Relaxed structures: In3Al3N4P2

In In3Al3N4P2, one P atom in 4 (next to 4 Al) was replaced by S, Ge or Se. All runs used one cell of 24 atoms, in which the atoms and the lattice relaxed.

In3Al3N4P2 (P1), relaxed in r2SCAN+D3(BJ)-ATM:
24
Lattice="0.0751 3.4958 -5.8398 -0.0755 3.4959 5.8399 9.2284 -1.7485 -0.1213" pbc="T T T"
Al 8.451 3.495 -3.176
In 2.06 3.496 -3.139
Al 4.955 1.748 -2.73
N 0.994 1.748 -2.411
N 4.114 3.496 -2.357
N 0.994 5.244 -2.411
P 7.291 1.747 -2.151
In 3.915 0 -0.198
In 0.899 1.748 -0.22
In 3.914 3.496 -0.198
In 0.899 5.243 -0.22
Al 7.487 1.747 0.218
Al 7.486 5.243 0.218
N 1.9 0 0.525
N 1.9 3.496 0.525
N 8.223 -0.001 0.763
P 5.251 1.748 0.833
N 8.223 3.495 0.763
P 5.251 5.244 0.833
In 1.985 3.496 2.701
Al 8.375 3.495 2.664
Al 4.879 1.748 3.109
N 4.039 3.496 3.483
P 7.216 1.747 3.689

In3Al3N4P2 (P1), relaxed in HSE06:
24
Lattice="0.0719 3.5176 -5.8249 -0.072 3.5179 5.8251 9.2084 -1.7589 -0.116" pbc="T T T"
Al 8.434 3.517 -3.162
In 2.05 3.518 -3.131
Al 4.938 1.759 -2.72
N 1.002 1.759 -2.404
N 1.002 5.277 -2.404
N 4.095 3.518 -2.347
P 7.282 1.758 -2.146
In 3.916 0 -0.189
In 0.901 1.759 -0.215
In 3.916 3.518 -0.189
In 0.901 5.277 -0.215
Al 7.467 1.759 0.228
Al 7.467 5.276 0.229
N 1.891 0 0.52
N 1.891 3.518 0.52
N 8.211 0 0.762
P 5.229 1.759 0.828
N 8.211 3.517 0.762
P 5.229 5.277 0.828
In 1.978 3.518 2.694
Al 8.362 3.517 2.663
Al 4.866 1.759 3.105
N 4.023 3.518 3.478
P 7.21 1.758 3.679

In3Al3N4P2 (started in P1), relaxed in HISS:
{"group": "Cm", "cell": {"a": 18.333, "b": 3.498, "c": 5.793, "beta": 91.38}, "sites": [["Al", "2a", 0.044, 0.5, 0.5246], ["Al", "2a", 0.0944, 0, 0.9449], ["Al", "2a", 0.2341, 0, 0.4568], ["In", "2a", 0.2876, 0.5, 0.0238], ["In", "2a", 0.391, 0.5, 0.5331], ["In", "2a", 0.4509, 0, 0.0346], ["N", "2a", 0.053, 0.5, 0.8519], ["N", "2a", 0.28, 0.5, 0.3933], ["N", "2a", 0.3968, 0.5, 0.9064], ["N", "2a", 0.4471, 0, 0.4099], ["P", "2a", 0.1062, 0, 0.3533], ["P", "2a", 0.2157, 0, 0.8474]]}

S substituting for P (next to 4 Al) in In3Al3N4P2 (P1), 1 in 4, relaxed in r2SCAN:
24
Lattice="0.0529 3.4871 -5.86 -0.0531 3.487 5.8599 9.3604 -1.744 -0.0847" pbc="T T T"
Al 8.585 3.449 -3.17
In 2.068 3.483 -3.108
Al 4.993 1.743 -2.78
N 0.951 1.729 -2.398
N 4.175 3.486 -2.35
N 0.954 5.243 -2.398
P 7.34 1.742 -2.158
In 3.966 0.032 -0.174
In 0.954 1.743 -0.188
In 3.969 3.458 -0.176
In 0.962 5.231 -0.188
Al 7.604 1.743 0.215
Al 7.589 5.23 0.3
N 1.957 0.003 0.568
N 1.958 3.485 0.558
N 8.336 -0.002 0.796
N 8.338 3.488 0.793
P 5.335 5.233 0.785
P 5.38 1.745 0.866
In 2.02 3.489 2.741
Al 8.53 3.522 2.688
Al 4.875 1.743 3.107
N 4.122 3.488 3.51
S 7.341 1.742 3.721

S substituting for P (next to 4 Al) in In3Al3N4P2 (P1), 1 in 4, relaxed in PBEsol:
24
Lattice="0.0533 3.4857 -5.8397 -0.0535 3.4857 5.8398 9.3384 -1.7431 -0.0853" pbc="T T T"
Al 8.564 3.45 -3.163
In 2.059 3.482 -3.094
Al 4.965 1.743 -2.771
N 0.955 1.728 -2.384
N 0.957 5.24 -2.383
N 4.153 3.481 -2.342
P 7.31 1.741 -2.163
In 3.958 0.042 -0.169
In 0.955 1.743 -0.186
In 3.961 3.448 -0.171
In 0.967 5.229 -0.186
Al 7.599 1.743 0.205
Al 7.581 5.228 0.295
N 1.953 0.004 0.57
N 1.954 3.482 0.561
N 8.322 0 0.78
N 8.326 3.485 0.777
P 5.322 5.231 0.771
P 5.379 1.745 0.872
In 2.012 3.486 2.735
Al 8.509 3.52 2.674
Al 4.859 1.743 3.116
N 4.101 3.49 3.499
S 7.315 1.742 3.704

S substituting for P (next to 4 Al) in In3Al3N4P2 (P1), 1 in 4, relaxed in r2SCAN+D3(BJ)-ATM:
24
Lattice="0.0538 3.4771 -5.8438 -0.0542 3.4769 5.8437 9.3345 -1.7391 -0.0862" pbc="T T T"
Al 8.559 3.439 -3.163
In 2.063 3.473 -3.098
Al 4.979 1.738 -2.774
N 0.948 1.724 -2.392
N 0.951 5.228 -2.391
N 4.165 3.475 -2.345
P 7.318 1.737 -2.154
In 3.955 0.034 -0.173
In 0.949 1.738 -0.189
In 3.958 3.446 -0.175
In 0.958 5.216 -0.189
Al 7.584 1.738 0.212
Al 7.568 5.214 0.296
N 1.951 0.003 0.568
N 1.951 3.474 0.557
N 8.312 -0.002 0.79
N 8.314 3.478 0.788
P 5.322 5.218 0.78
P 5.369 1.74 0.867
In 2.016 3.478 2.734
Al 8.503 3.512 2.678
Al 4.864 1.738 3.102
N 4.111 3.478 3.499
S 7.317 1.737 3.71

Ge substituting for P (next to 4 Al) in In3Al3N4P2 (P1), 1 in 4, spin-polarized, relaxed in r2SCAN:
24
Lattice="0.0826 3.4296 -5.9387 -0.0825 3.4297 5.9388 9.4106 -1.7149 -0.1326" pbc="T T T"
Al 8.693 3.452 -3.266
In 2.118 3.422 -3.227
Al 5.022 1.715 -2.771
N 1.02 1.726 -2.45
N 1.032 5.133 -2.456
N 4.147 3.425 -2.397
P 7.415 1.716 -2.166
In 0.906 5.152 -0.253
In 3.978 -0.021 -0.231
In 0.914 1.708 -0.249
In 3.969 3.45 -0.226
Al 7.645 1.714 0.257
Al 7.657 5.145 0.262
N 1.969 -0.003 0.523
N 1.958 3.434 0.525
N 8.439 0.006 0.786
P 5.359 1.716 0.825
N 8.436 3.423 0.787
P 5.378 5.143 0.898
In 2.018 3.437 2.715
Al 8.604 3.407 2.674
Al 4.906 1.715 3.123
N 4.055 3.435 3.536
Ge 7.255 1.713 3.805

Ge substituting for P (next to 4 Al) in In3Al3N4P2 (P1), 1 in 4, spin-polarized, relaxed in PBEsol:
24
Lattice="0.0808 3.4169 -5.9232 -0.0809 3.4168 5.9232 9.4163 -1.7088 -0.1295" pbc="T T T"
Al 8.696 3.443 -3.256
In 2.112 3.408 -3.216
Al 5.015 1.709 -2.749
N 1.016 1.72 -2.436
N 4.135 3.414 -2.389
N 1.031 5.114 -2.443
P 7.406 1.712 -2.165
In 0.914 5.132 -0.254
In 3.978 -0.026 -0.228
In 0.925 1.701 -0.248
In 3.97 3.439 -0.223
Al 7.663 1.707 0.251
Al 7.678 5.125 0.259
N 1.977 -0.004 0.528
N 1.966 3.421 0.528
N 8.459 0.005 0.776
P 5.373 1.707 0.823
N 8.455 3.409 0.777
P 5.397 5.122 0.901
In 2.013 3.426 2.71
Al 8.606 3.393 2.669
Al 4.891 1.709 3.119
N 4.044 3.422 3.528
Ge 7.238 1.707 3.791

Ge substituting for P (next to 4 Al) in In3Al3N4P2 (P1), 1 in 4, spin-polarized, relaxed in r2SCAN+D3(BJ)-ATM:
24
Lattice="0.084 3.4184 -5.924 -0.084 3.4185 5.9241 9.383 -1.7093 -0.135" pbc="T T T"
Al 8.668 3.442 -3.26
In 2.114 3.411 -3.223
Al 5.01 1.71 -2.763
N 1.031 5.116 -2.451
N 1.019 1.721 -2.445
N 4.136 3.414 -2.393
P 7.393 1.71 -2.161
In 0.909 1.703 -0.251
In 0.9 5.135 -0.256
In 3.967 -0.022 -0.232
In 3.957 3.44 -0.227
Al 7.622 1.708 0.255
Al 7.634 5.128 0.261
N 1.963 -0.003 0.521
N 1.951 3.423 0.522
N 8.414 0.006 0.782
P 5.344 1.71 0.823
N 8.411 3.411 0.783
P 5.365 5.126 0.897
In 2.012 3.426 2.705
Al 8.576 3.396 2.666
Al 4.891 1.709 3.114
N 4.043 3.423 3.526
Ge 7.231 1.707 3.796

Ge substituting for P (next to 4 Al) in In3Al3N4P2 (P1), 1 in 4, spin-polarized, relaxed in HSE06:
24
Lattice="0.077 3.4295 -5.9125 -0.0755 3.4295 5.9126 9.3923 -1.7128 -0.1223" pbc="T T T"
In 2.106 3.423 -3.214
Al 8.684 3.46 -3.248
Al 4.991 1.715 -2.757
N 1.022 1.726 -2.437
N 4.116 3.425 -2.382
N 1.034 5.135 -2.443
P 7.388 1.719 -2.151
In 3.988 -0.025 -0.219
In 0.926 1.71 -0.243
In 3.981 3.454 -0.215
In 0.916 5.151 -0.248
Al 7.627 1.717 0.274
Al 7.641 5.147 0.287
N 1.97 -0.004 0.519
N 1.962 3.434 0.52
N 8.44 0.01 0.785
P 5.347 1.715 0.816
N 8.436 3.424 0.786
P 5.37 5.143 0.9
In 2.015 3.438 2.702
Al 8.6 3.404 2.668
Al 4.879 1.714 3.102
N 4.032 3.433 3.526
Ge 7.224 1.715 3.804

Ge substituting for P (next to 4 Al) in In3Al3N4P2 (P1), 1 in 4, spin-polarized, relaxed in HISS:
24
Lattice="0.073 3.4131 -5.8759 -0.0719 3.413 5.8759 9.3447 -1.7052 -0.1161" pbc="T T T"
In 2.091 3.406 -3.191
Al 8.644 3.443 -3.224
Al 4.957 1.707 -2.74
N 1.02 1.717 -2.418
N 4.081 3.409 -2.36
N 1.032 5.111 -2.424
P 7.346 1.71 -2.137
In 3.966 -0.024 -0.212
In 0.929 1.702 -0.237
In 3.961 3.437 -0.209
In 0.919 5.125 -0.242
Al 7.588 1.708 0.275
Al 7.601 5.122 0.288
N 1.96 -0.004 0.519
N 1.954 3.418 0.52
N 8.406 0.01 0.781
P 5.315 1.707 0.809
N 8.403 3.406 0.782
P 5.337 5.119 0.892
In 2.006 3.421 2.688
Al 8.564 3.387 2.654
Al 4.851 1.706 3.084
N 4.002 3.417 3.512
Ge 7.186 1.706 3.782

Se substituting for P (next to 4 Al) in In3Al3N4P2 (P1), 1 in 4, relaxed in r2SCAN:
24
Lattice="0.0476 3.5031 -5.8908 -0.048 3.503 5.8907 9.3809 -1.7521 -0.0769" pbc="T T T"
Al 8.636 3.434 -3.188
In 2.078 3.496 -3.137
Al 4.996 1.751 -2.776
N 0.973 1.745 -2.41
N 4.167 3.502 -2.362
N 0.977 5.258 -2.413
P 7.368 1.75 -2.157
In 3.975 0.013 -0.185
In 0.964 1.75 -0.193
In 3.977 3.493 -0.181
In 0.966 5.256 -0.197
Al 7.628 1.751 0.24
Al 7.604 5.253 0.381
N 1.962 0.001 0.562
N 1.959 3.503 0.556
N 8.367 -0.003 0.817
P 5.374 1.752 0.84
N 8.368 3.505 0.817
P 5.338 5.257 0.828
In 2.019 3.507 2.745
Al 8.585 3.569 2.703
Al 4.829 1.752 3.084
N 4.115 3.504 3.525
Se 7.319 1.75 3.766

Se substituting for P (next to 4 Al) in In3Al3N4P2 (P1), 1 in 4, relaxed in PBEsol:
24
Lattice="0.0457 3.5026 -5.8688 -0.0462 3.5029 5.869 9.36 -1.7521 -0.0739" pbc="T T T"
Al 8.616 3.434 -3.175
In 2.067 3.496 -3.123
Al 4.968 1.751 -2.756
N 0.977 1.744 -2.393
N 4.144 3.499 -2.352
N 0.98 5.258 -2.395
P 7.339 1.75 -2.156
In 3.969 0.016 -0.18
In 0.966 1.75 -0.19
In 3.97 3.491 -0.176
In 0.97 5.255 -0.193
Al 7.627 1.751 0.235
Al 7.6 5.253 0.383
N 1.959 0.001 0.564
N 1.956 3.502 0.559
N 8.358 0 0.805
P 5.371 1.753 0.837
N 8.359 3.501 0.804
P 5.328 5.258 0.823
In 2.011 3.506 2.739
Al 8.568 3.568 2.693
Al 4.806 1.753 3.083
N 4.094 3.506 3.513
Se 7.294 1.75 3.75

Se substituting for P (next to 4 Al) in In3Al3N4P2 (P1), 1 in 4, relaxed in r2SCAN+D3(BJ)-ATM:
24
Lattice="0.048 3.493 -5.8746 -0.0484 3.4928 5.8745 9.3541 -1.7471 -0.0776" pbc="T T T"
Al 8.609 3.424 -3.18
In 2.073 3.486 -3.129
Al 4.982 1.745 -2.767
N 0.97 1.74 -2.403
N 4.157 3.491 -2.356
N 0.974 5.243 -2.406
P 7.345 1.745 -2.151
In 3.964 0.014 -0.184
In 0.959 1.745 -0.194
In 3.965 3.482 -0.18
In 0.962 5.24 -0.198
Al 7.608 1.746 0.237
Al 7.584 5.238 0.377
N 1.955 0.001 0.562
N 1.953 3.492 0.555
N 8.343 -0.002 0.813
P 5.362 1.747 0.838
N 8.344 3.494 0.813
P 5.324 5.243 0.825
In 2.014 3.497 2.738
Al 8.559 3.559 2.694
Al 4.817 1.747 3.077
N 4.104 3.494 3.515
Se 7.296 1.745 3.756
